Relaxed structures: Hf2Ti2P3

One point defect at a time was put into Hf2Ti2P3: Hf vacancy (next to 6 P and 3 Ti); P interstitial. The perfect cell has 28 atoms. Its lattice was held, and the atoms relaxed.

Hf2Ti2P3 (R3), relaxed in PBE (GPAW):
{"group": "R3", "cell": {"a": 10.844, "c": 6.656}, "sites": [["Hf", "3a", 0, 0, 0.6353], ["Hf", "9b", 0.0465, 0.4565, 0.956], ["P", "9b", 0.1641, 0.7096, 0.0788], ["P", "9b", 0.1696, 0.4615, 0.5874], ["Ti", "3a", 0, 0, 0.1315], ["Ti", "9b", 0.0428, 0.5887, 0.4556]]}

A neutral Hf vacancy (next to 6 P and 3 Ti) in Hf2Ti2P3 (R3), 28-atom cell, relaxed in PBE (GPAW):
{"group": "R3", "cell": {"a": 10.844, "c": 13.312}, "sites": [["Hf", "3a", 0, 0, 0.8188], ["Hf", "9b", 0.1241, 0.7417, 0.3095], ["Hf", "9b", 0.1241, 0.7442, 0.8107], ["P", "9b", 0.0418, 0.2116, 0.7058], ["P", "9b", 0.0422, 0.8328, 0.4607], ["P", "9b", 0.0435, 0.2051, 0.2089], ["P", "9b", 0.0436, 0.8375, 0.961], ["Ti", "3a", 0, 0, 0.0685], ["Ti", "3a", 0, 0, 0.5585], ["Ti", "9b", 0.1198, 0.3757, 0.5614], ["Ti", "9b", 0.1256, 0.3853, 0.0608]]}

A neutral P interstitial in Hf2Ti2P3 (R3), 28-atom cell, relaxed in PBE (GPAW):
{"group": "R3", "cell": {"a": 10.844, "c": 13.312}, "sites": [["Hf", "3a", 0, 0, 0.3441], ["Hf", "3a", 0, 0, 0.8037], ["Hf", "9b", 0.1225, 0.7418, 0.3223], ["Hf", "9b", 0.1362, 0.7287, 0.8077], ["P", "3a", 0, 0, 0.1628], ["P", "9b", 0.0315, 0.2286, 0.2326], ["P", "9b", 0.0364, 0.8305, 0.473], ["P", "9b", 0.0491, 0.8218, 0.9545], ["P", "9b", 0.0495, 0.222, 0.7123], ["Ti", "3a", 0, 0, 0.003], ["Ti", "3a", 0, 0, 0.5782], ["Ti", "9b", 0.1132, 0.3685, 0.0733], ["Ti", "9b", 0.1244, 0.3841, 0.5664]]}
